Crystal record: W2VGe2Si4 (C2/m)

W2VGe2Si4 was modelled from W2MoGe2Si4 (C2/m; itself made from WSi2 by substitution) by replacing Mo by V.

How was it computed?
Structure relaxed by r2SCAN in the program VASP. Relaxed separately: PBEsol (GPAW) and the machine-learned potential PET-OMAD-S.

Computing times, on virtual CPUs of a shared Intel Xeon server
Method | k-points | One run
r2SCAN (VASP) | 7×7×7 | not given
r2SCAN (GPAW) | 7×7×7 | 6 min on 8 CPUs
PBEsol (GPAW) | 7×7×7 | 2.5 min on 6 CPUs
MS2 (GPAW) | 7×7×7 | 7.2 min on 8 CPUs
PET-OMAD-S | n/a | under 1 s on 1 CPU
One run is the wall time to compute the 9-atom cell from scratch, at fixed geometry with those k-points, plus any analysis of its bands, orbitals and charges, which differs between methods.

The density of states is a broadened average over interpolated bands, and can be 20% or more from the value at the Fermi level itself.

Where are the atoms?
The crystal is monoclinic (C2/m). Its primitive cell in extended XYZ format, in Å:
9
Lattice="6.0401 -2.276 -0.031 6.0401 2.276 -0.031 -0.8449 0 4.4925" pbc="T T T"
Si 8.544 0 0.419
Si 6.895 0 2.41
Si 4.34 0 2.02
Si 2.692 0 4.012
Ge 0.039 0 3.522
Ge 11.196 0 0.909
V 6.04 0 -0.031
W 9.458 0 2.931
W 1.778 0 1.499

What does the calculation predict?
Method | Formation energy (eV/atom) | Volume per atom (Å³) | Bulk modulus (GPa) | Density of states at E_F (states/eV per atom)
r2SCAN | −0.200 | 13.71 | n/a | 0.30
PBEsol | −0.344 | 13.67 | n/a | 0.32
PET-OMAD-S | −0.341 | 13.62 | 192 | n/a

It has no band gap in r2SCAN, and the states at the Fermi level are mainly W d and V d.

What is known of its stability?
At 0 K, PET-OMAD-S finds no imaginary vibration in a supercell of 72 atoms.